In4GaAl3N8 (P3m1)

The starting structure is that of AlN (P6_3mc), with 1/2 of the Al replaced by In and 1/8 of the Al replaced by Ga in one ordered arrangement.

Method
The geometry is from r2SCAN (VASP, 520 eV cutoff) under symmetry constraints. Single-point runs followed with the hybrid HSE06@PBE (GPAW). Values from PBEsol (VASP) follow a separate relaxation.

Computing times, on virtual CPUs of a shared Intel Xeon server
Method | k-points | One run
r2SCAN (VASP) | 10×10×2 | not given
PBEsol (VASP) | 10×10×2 | not given
HSE06@PBE (GPAW) | 6×6×1 | 3.9 min on 6 CPUs
One run is the wall time to compute the 16-atom cell from scratch, at fixed geometry with those k-points, plus any analysis of its bands, orbitals and charges, which differs between methods.

Structure
The crystal is trigonal (P3m1). Its primitive cell in POSCAR format:
In4GaAl3N8
1.0
3.3263 0 0
-1.6632 2.8807 0
0 0 21.8418
N Al Ga In
8 3 1 4
Direct
0.6667 0.3333 0.2222
0.3333 0.6667 0.083
0.6667 0.3333 0.4704
0.3333 0.6667 0.332
0.6667 0.3333 0.7228
0.3333 0.6667 0.5861
0.6667 0.3333 0.9728
0.3333 0.6667 0.8623
0.3333 0.6667 0.2468
0.6667 0.3333 0.887
0.3333 0.6667 0.9978
0.3333 0.6667 0.4978
0.6667 0.3333 0.1219
0.6667 0.3333 0.3707
0.6667 0.3333 0.6244
0.3333 0.6667 0.7619

Properties
Band gap (eV): r2SCAN gives 0.91, HSE06@PBE gives 1.56, PBEsol gives 0.54
Formation energy (eV/atom): r2SCAN gives −0.661, PBEsol gives −0.557
Volume per atom (Å³): r2SCAN gives 13.08, PBEsol gives 13.03
Harmonic-mean electron mass (m_e): r2SCAN gives 0.156
Harmonic-mean hole mass (m_e): r2SCAN gives 0.44

In r2SCAN the gap is direct; the valence edge is mainly N p; the conduction edge is mainly N s and In s.

Stability
At 0 K, the machine-learned potential PET-OMAD-S finds no imaginary vibration in a supercell of 64 atoms.